Relaxed structures: CaCN2

Biaxial strain was applied to CaCN2 in the (0001) plane. Positive strain is tensile. The atoms and the rest of the lattice relaxed, so that the only stress is the imposed one.

CaCN2 (R-3m), relaxed in WC (SIESTA):
{"group": "R-3m", "cell": {"a": 3.673, "c": 14.776}, "sites": [["C", "3b", 0, 0, 0.5], ["Ca", "3a", 0, 0, 0], ["N", "6c", 0, 0, 0.415]]}

CaCN2 (R-3m), -0.75% biaxial strain in the (0001) plane, relaxed in PBEsol (Quantum ESPRESSO):
{"group": "R-3m", "cell": {"a": 3.629, "c": 14.828}, "sites": [["C", "3b", 0, 0, 0.5], ["Ca", "3a", 0, 0, 0], ["N", "6c", 0, 0, 0.4168]]}

CaCN2 (R-3m), -0.75% biaxial strain in the (0001) plane, relaxed in WC (SIESTA):
{"group": "R-3m", "cell": {"a": 3.645, "c": 14.839}, "sites": [["C", "3b", 0, 0, 0.5], ["Ca", "3a", 0, 0, 0], ["N", "6c", 0, 0, 0.4154]]}

CaCN2 (R-3m), +0.75% biaxial strain in the (0001) plane, relaxed in PBEsol (Quantum ESPRESSO):
{"group": "R-3m", "cell": {"a": 3.684, "c": 14.709}, "sites": [["C", "3b", 0, 0, 0.5], ["Ca", "3a", 0, 0, 0], ["N", "6c", 0, 0, 0.416]]}

CaCN2 (R-3m), +0.75% biaxial strain in the (0001) plane, relaxed in WC (SIESTA):
{"group": "R-3m", "cell": {"a": 3.7, "c": 14.712}, "sites": [["C", "3b", 0, 0, 0.5], ["Ca", "3a", 0, 0, 0], ["N", "6c", 0, 0, 0.4146]]}

CaCN2 (R-3m), +1.5% biaxial strain in the (0001) plane, relaxed in PBEsol (Quantum ESPRESSO):
{"group": "R-3m", "cell": {"a": 3.711, "c": 14.65}, "sites": [["C", "3b", 0, 0, 0.5], ["Ca", "3a", 0, 0, 0], ["N", "6c", 0, 0, 0.4157]]}

CaCN2 (R-3m), +1.5% biaxial strain in the (0001) plane, relaxed in r2SCAN (VASP):
{"group": "R-3m", "cell": {"a": 3.744, "c": 14.714}, "sites": [["C", "3b", 0, 0, 0.5], ["Ca", "3a", 0, 0, 0], ["N", "6c", 0, 0, 0.4163]]}

CaCN2 (R-3m), +1.5% biaxial strain in the (0001) plane, relaxed in WC (SIESTA):
{"group": "R-3m", "cell": {"a": 3.728, "c": 14.649}, "sites": [["C", "3b", 0, 0, 0.5], ["Ca", "3a", 0, 0, 0], ["N", "6c", 0, 0, 0.4142]]}

CaCN2 (R-3m), +1.5% biaxial strain in the (0001) plane, other dimensions held, relaxed in PBEsol (Quantum ESPRESSO):
{"group": "R-3m", "cell": {"a": 3.711, "c": 14.768}, "sites": [["C", "3b", 0, 0, 0.5], ["Ca", "3a", 0, 0, 0], ["N", "6c", 0, 0, 0.4163]]}

CaCN2 (R-3m), +1.5% biaxial strain in the (0001) plane, other dimensions held, relaxed in WC (SIESTA):
{"group": "R-3m", "cell": {"a": 3.728, "c": 14.776}, "sites": [["C", "3b", 0, 0, 0.5], ["Ca", "3a", 0, 0, 0], ["N", "6c", 0, 0, 0.4149]]}
